Relaxed structures: CrFePt6

In CrFePt6, a fraction x of the Pt atoms was replaced by Pd. Every composition used one cell of 8 atoms with 6 of these sites, and the atoms and the lattice relaxed.

CrFePd2Pt4 (P4/mmm), spin-polarized, relaxed in PBEsol (VASP):
{"group": "P4/mmm", "cell": {"a": 5.449, "c": 3.842}, "sites": [["Cr", "1c", 0.5, 0.5, 0], ["Fe", "1a", 0, 0, 0], ["Pd", "2f", 0, 0.5, 0], ["Pt", "4k", 0.2496, 0.2496, 0.5]]}

CrFePd3Pt3 (Amm2), spin-polarized, relaxed in PBEsol (VASP):
{"group": "Amm2", "cell": {"a": 3.841, "b": 7.686, "c": 7.699}, "sites": [["Cr", "2a", 0, 0, 0.4978], ["Fe", "2a", 0, 0, 0.0014], ["Pd", "2b", 0.5, 0, 0.7527], ["Pd", "4d", 0, 0.249, 0.75], ["Pt", "2b", 0.5, 0, 0.2477], ["Pt", "4e", 0.5, 0.2486, 0.5002]]}

CrFePd5Pt (Amm2), spin-polarized, relaxed in PBEsol (VASP):
{"group": "Amm2", "cell": {"a": 3.836, "b": 7.678, "c": 7.666}, "sites": [["Cr", "2a", 0, 0, 0.4974], ["Fe", "2a", 0, 0, 0.0017], ["Pd", "2b", 0.5, 0, 0.7473], ["Pd", "4d", 0, 0.249, 0.7499], ["Pd", "4e", 0.5, 0.2454, 0.0001], ["Pt", "2b", 0.5, 0, 0.2536]]}

CrFePd6 (P4/mmm), spin-polarized, relaxed in PBEsol (VASP):
{"group": "P4/mmm", "cell": {"a": 5.42, "c": 3.83}, "sites": [["Cr", "1c", 0.5, 0.5, 0], ["Fe", "1a", 0, 0, 0], ["Pd", "2f", 0, 0.5, 0], ["Pd", "4k", 0.2492, 0.2492, 0.5]]}
